Relaxed structures: Ti2TaNbSi2Ge2

Biaxial strain was applied to Ti2TaNbSi2Ge2 in the (010) plane. Positive strain is tensile. Indices refer to the conventional cell of the ordered crystal (Pmm2). The atoms and the rest of the lattice relaxed, so that the only stress is the imposed one.

Ti2TaNbSi2Ge2 (Pmm2), -1% biaxial strain in the (010) plane, relaxed in PBE (VASP):
{"group": "Pmm2", "cell": {"a": 3.583, "b": 4.685, "c": 7.5}, "sites": [["Ge", "1a", 0, 0, 0.2557], ["Ge", "1d", 0.5, 0.5, 0.2446], ["Nb", "1c", 0.5, 0, 0.9914], ["Si", "1a", 0, 0, 0.7442], ["Si", "1d", 0.5, 0.5, 0.7554], ["Ta", "1b", 0, 0.5, 0.509], ["Ti", "1b", 0, 0.5, 0.9915], ["Ti", "1c", 0.5, 0, 0.5084]]}

Ti2TaNbSi2Ge2 (Pmm2), +1% biaxial strain in the (010) plane, relaxed in PBE (VASP):
{"group": "Pmm2", "cell": {"a": 3.656, "b": 4.616, "c": 7.652}, "sites": [["Ge", "1a", 0, 0, 0.2552], ["Ge", "1d", 0.5, 0.5, 0.2454], ["Nb", "1c", 0.5, 0, 0.9905], ["Si", "1a", 0, 0, 0.7445], ["Si", "1d", 0.5, 0.5, 0.7547], ["Ta", "1b", 0, 0.5, 0.5099], ["Ti", "1b", 0, 0.5, 0.9903], ["Ti", "1c", 0.5, 0, 0.5094]]}

Ti2TaNbSi2Ge2 (Pmm2), +2% biaxial strain in the (010) plane, relaxed in PBE (VASP):
{"group": "Pmm2", "cell": {"a": 3.692, "b": 4.579, "c": 7.728}, "sites": [["Ge", "1a", 0, 0, 0.2549], ["Ge", "1d", 0.5, 0.5, 0.2459], ["Nb", "1c", 0.5, 0, 0.99], ["Si", "1a", 0, 0, 0.7447], ["Si", "1d", 0.5, 0.5, 0.7544], ["Ta", "1b", 0, 0.5, 0.5105], ["Ti", "1b", 0, 0.5, 0.9897], ["Ti", "1c", 0.5, 0, 0.5099]]}

Ti2TaNbSi2Ge2 (Pmm2), +2% biaxial strain in the (010) plane, other dimensions held, relaxed in PBE (VASP):
{"group": "Pmm2", "cell": {"a": 3.692, "b": 4.652, "c": 7.728}, "sites": [["Ge", "1a", 0, 0, 0.255], ["Ge", "1d", 0.5, 0.5, 0.2459], ["Nb", "1c", 0.5, 0, 0.9899], ["Si", "1a", 0, 0, 0.7446], ["Si", "1d", 0.5, 0.5, 0.7544], ["Ta", "1b", 0, 0.5, 0.5105], ["Ti", "1b", 0, 0.5, 0.9898], ["Ti", "1c", 0.5, 0, 0.5099]]}
